Relaxed structures: TaNbW2

One point defect at a time was put into TaNbW2: Ta vacancy; W-on-Ta antisite. The perfect cell has 32 atoms. Its lattice was held, and the atoms relaxed.

A neutral Ta vacancy in TaNbW2 (Fm-3m), 32-atom cell, relaxed in r2SCAN:
{"group": "Fm-3m", "cell": {"a": 12.908}, "sites": [["Nb", "8c", 0.25, 0.25, 0.25], ["Nb", "24e", 0, 0, 0.25], ["Ta", "4b", 0, 0, 0.5], ["Ta", "24d", 0, 0.25, 0.25], ["W", "32f", 0.122, 0.122, 0.122], ["W", "32f", 0.126, 0.126, 0.374]]}

A neutral Ta vacancy in TaNbW2 (Fm-3m), 32-atom cell, relaxed in PBEsol:
{"group": "Fm-3m", "cell": {"a": 12.83}, "sites": [["Nb", "8c", 0.25, 0.25, 0.25], ["Nb", "24e", 0, 0, 0.2497], ["Ta", "4b", 0, 0, 0.5], ["Ta", "24d", 0, 0.25, 0.25], ["W", "32f", 0.1223, 0.1223, 0.1223], ["W", "32f", 0.1258, 0.1258, 0.3742]]}

A neutral Ta vacancy in TaNbW2 (Fm-3m), 32-atom cell, relaxed in r2SCAN+SOC:
{"group": "Fm-3m", "cell": {"a": 12.908}, "sites": [["Nb", "8c", 0.25, 0.25, 0.25], ["Nb", "24e", 0, 0, 0.25], ["Ta", "4b", 0, 0, 0.5], ["Ta", "24d", 0, 0.25, 0.25], ["W", "32f", 0.1222, 0.1222, 0.1222], ["W", "32f", 0.1259, 0.1259, 0.3741]]}

A neutral W-on-Ta antisite in TaNbW2 (Fm-3m), 32-atom cell, relaxed in r2SCAN:
{"group": "Fm-3m", "cell": {"a": 12.908}, "sites": [["Nb", "8c", 0.25, 0.25, 0.25], ["Nb", "24e", 0, 0, 0.2501], ["Ta", "4b", 0, 0, 0.5], ["Ta", "24d", 0, 0.25, 0.25], ["W", "4a", 0, 0, 0], ["W", "32f", 0.1239, 0.1239, 0.1239], ["W", "32f", 0.1253, 0.1253, 0.3747]]}

A neutral W-on-Ta antisite in TaNbW2 (Fm-3m), 32-atom cell, relaxed in PBEsol:
{"group": "Fm-3m", "cell": {"a": 12.83}, "sites": [["Nb", "8c", 0.25, 0.25, 0.25], ["Nb", "24e", 0, 0, 0.2499], ["Ta", "4b", 0, 0, 0.5], ["Ta", "24d", 0, 0.25, 0.25], ["W", "4a", 0, 0, 0], ["W", "32f", 0.124, 0.124, 0.124], ["W", "32f", 0.1253, 0.1253, 0.3748]]}

A neutral W-on-Ta antisite in TaNbW2 (Fm-3m), 32-atom cell, relaxed in r2SCAN+SOC:
{"group": "Fm-3m", "cell": {"a": 12.908}, "sites": [["Nb", "8c", 0.25, 0.25, 0.25], ["Nb", "24e", 0, 0, 0.2501], ["Ta", "4b", 0, 0, 0.5], ["Ta", "24d", 0, 0.25, 0.25], ["W", "4a", 0, 0, 0], ["W", "32f", 0.1239, 0.1239, 0.1239], ["W", "32f", 0.1253, 0.1253, 0.3747]]}
